Computed properties of SnPb2Se4 (Cm)

This crystal was modelled from Sn3Se4 (R-3m) by replacing 66.7% of the Sn by Pb in an ordered pattern.

We optimised the atoms and lattice with plane-wave rVV10 in our DFT code, keeping the symmetry.

Computing times, on virtual CPUs of a shared AMD EPYC server
Method | k-points | One run
rVV10 (our DFT code) | 11×7×11 | 3.7 min on 6 CPUs
OFR2 (VASP) | 11×7×11 | not given
One run is the wall time to compute the 14-atom cell from scratch, at fixed geometry with those k-points, plus any analysis of its bands, orbitals and charges, which differs between methods.

A machine-learned potential finds that this structure, once disturbed, distorts and gains at least 10 meV per atom. The density of states is a broadened average over interpolated bands, and can be 20% or more from the value at the Fermi level itself. The k-mesh alone changes the proportions of a cell here by 2.4%, so axial ratios and single lattice constants are uncertain by about that much. The geometry comes from the rVV10 functional, which tends to make lattice constants too large, by up to about 3%.

The crystal is monoclinic, Cm (No. 8), with a = 25.988 Å, b = 4.387 Å, c = 7.626 Å, β = 103.0°. Its sites are Se 2a (0.7995, 0, 0.886), 2a (0.2946, 0, 0.330), 2a (0.2048, 0, 0.145), 2a (0.7075, 0, 0.643), 2a (0.9320, 0, 0.293), 2a (0.4285, 0, 0.773), 2a (0.0664, 0, 0.711), 2a (0.5665, 0, 0.221); Pb 2a (0.0001, 0, 0.003), 2a (0.6426, 0, 0.918), 2a (0.1440, 0, 0.440), 2a (0.8554, 0, 0.576); Sn 2a (0.4988, 0, 0.494), 2a (0.3593, 0, 0.067).

Property | rVV10
Formation energy (eV/atom) | −0.390
Volume per atom (Å³) | 30.25
Density of states within 0.4 eV of E_F (states/eV per atom) | 0.32

It has no band gap in rVV10, and the states at the Fermi level are mainly Se p. r2SCAN+rVV10 in our DFT code has no result, as its relaxation didn't settle in 14 steps.